SnPb3Se2Te2 (Imm2)

This crystal was modelled from Pb2SeTe (I41/amd; itself made from PbTe by substitution) by replacing 25% of the Pb by Sn in an ordered pattern.

Method
Structure relaxed by r2SCAN in the program VASP. Also run on that structure: the hybrid HSE06 (VASP). Relaxed separately: PBEsol (GPAW).

Computing times, on virtual CPUs of a shared Intel Xeon server
Method | k-points | One run
r2SCAN (VASP) | 6×6×6 | not given
PBEsol (GPAW) | 6×6×6 | 5.6 min on 2 CPUs
TPSSh (VASP) | 3×3×3 | not given
HSE06 (VASP) | 3×3×3 | not given
One run is the wall time to compute the 8-atom cell from scratch, at fixed geometry with those k-points, plus any analysis of its bands, orbitals and charges, which differs between methods.

A machine-learned potential finds that this structure, once disturbed, distorts and gains at least 7 meV per atom. Spin-orbit coupling is left out of the properties listed below, though the crystal holds Pb and Te. Optical values are for the mean permittivity over polarisations, from direct transitions, broadened by 0.1 eV or more, and lack excitons, local fields and phonons. They have a k-mesh of their own (10×10×10), which can leave them a few per cent off. For HSE06 they come from the transitions of r2SCAN, all moved by the difference between the direct gaps, which can jump by a few tenths of an eV where that gap changes its k-point or its bands. The onset of absorption is not the band gap. In tests on known crystals, it was typically 23% too low in PBEsol and 8% too low in r2SCAN, but 9% too high with the hybrid HSE06. In tests on known crystals, the index and extinction at 193 nm were typically 0.1 off, and at times 0.6. A method whose gap is too narrow can find absorption in a crystal that is really transparent at that wavelength.

Structure
The crystal is orthorhombic (Imm2). Its primitive cell in extended XYZ format, in Å:
8
Lattice="-3.1675 3.1777 6.3289 3.1675 -3.1777 6.3289 3.1675 3.1777 -6.3289" pbc="T T T"
Se 0 3.178 3.036
Se 0 0 12.639
Te 3.168 0 3.122
Te 0 0 6.299
Sn 0 3.178 0.197
Pb 0 3.178 6.293
Pb 0 0 9.642
Pb 0 0 3.074

Sn has 3 Se at 2.84 to 3.18 and 3 Te at 3.18 to 3.40 Å.

Properties
Property | r2SCAN | HSE06 | PBEsol
Band gap (eV) | 0.20 | 0.31 | 0.00
Formation energy (eV/atom) | −0.506 | n/a | −0.402
Volume per atom (Å³) | 31.85 | n/a | 30.30
Onset of strong absorption (10 per μm), in eV | 1.29 | 1.37 | n/a
Reflectance at 589 nm (%) | 58.5 | 57.1 | 69.2
Refractive index at 589 nm | 5.90 | 5.96 | 5.17
Extinction coefficient at 193 nm | 1.32 | 1.34 | 1.75

The r2SCAN gap is so narrow that the bands may be crossed or inverted.